Triclinic Mg4Hf2SnSiN8 from first principles

This crystal was modelled from Mg2GeSiN4 (Pc; itself made from MgSiN2 by substitution) by replacing 50% of the Si by Sn in an ordered pattern, then replacing Ge by Hf.

How was it computed?
Structure relaxed by PBE in the program VASP. Also run on that structure: the hybrid HSE06@PBE (GPAW). Relaxed separately: the machine-learned potential SevenNet-0+D3(BJ).

Computing times, on virtual CPUs of a shared server
Method | k-points | One run
PBE (VASP) | 6×5×4 | not given
mBJ (VASP) | 6×5×4 | not given
HSE06@PBE (GPAW) | 4×3×2 | 7 min on 8 CPUs
SevenNet-0+D3(BJ) | n/a | under 1 s on 1 CPU
One run is the wall time to compute the 16-atom cell from scratch, at fixed geometry with those k-points, plus any analysis of its bands, orbitals and charges, which differs between methods.

What does the calculation predict?
Property | PBE | HSE06@PBE | SevenNet-0+D3(BJ)
Band gap (eV) | 2.32 | 3.50 | n/a
Formation energy (eV/atom) | −1.028 | n/a | −1.165
Volume per atom (Å³) | 13.29 | n/a | 13.02
Bulk modulus (GPa) | n/a | n/a | 143

In PBE the gap is indirect; the valence edge is mainly N p.

What is known of its stability?
At 0 K, SevenNet-0+D3(BJ) finds no imaginary vibration in a supercell of 64 atoms.

Where are the atoms?
The crystal is triclinic (P1). Its primitive cell in POSCAR format:
Mg4Hf2SnSiN8
1.0
-0.0015 -5.269 0.0019
0.0224 -0.0001 5.879
-6.8645 5.2679 -0.0076
N Mg Sn Si Hf
8 4 1 1 2
Direct
0.5543 0.1791 0.1608
0.7633 0.3308 0.8702
0.5134 0.8366 0.6235
0.7617 0.6209 0.3678
0.9717 0.1881 0.5883
0.2718 0.6848 0.8812
0.0089 0.8336 0.1287
0.2103 0.3276 0.379
0.1214 0.1777 0.1325
0.1037 0.8275 0.6142
0.3664 0.3342 0.8776
0.3653 0.651 0.3758
0.8689 0.67 0.8747
0.869 0.3316 0.373
0.6298 0.8347 0.1391
0.6043 0.1717 0.6135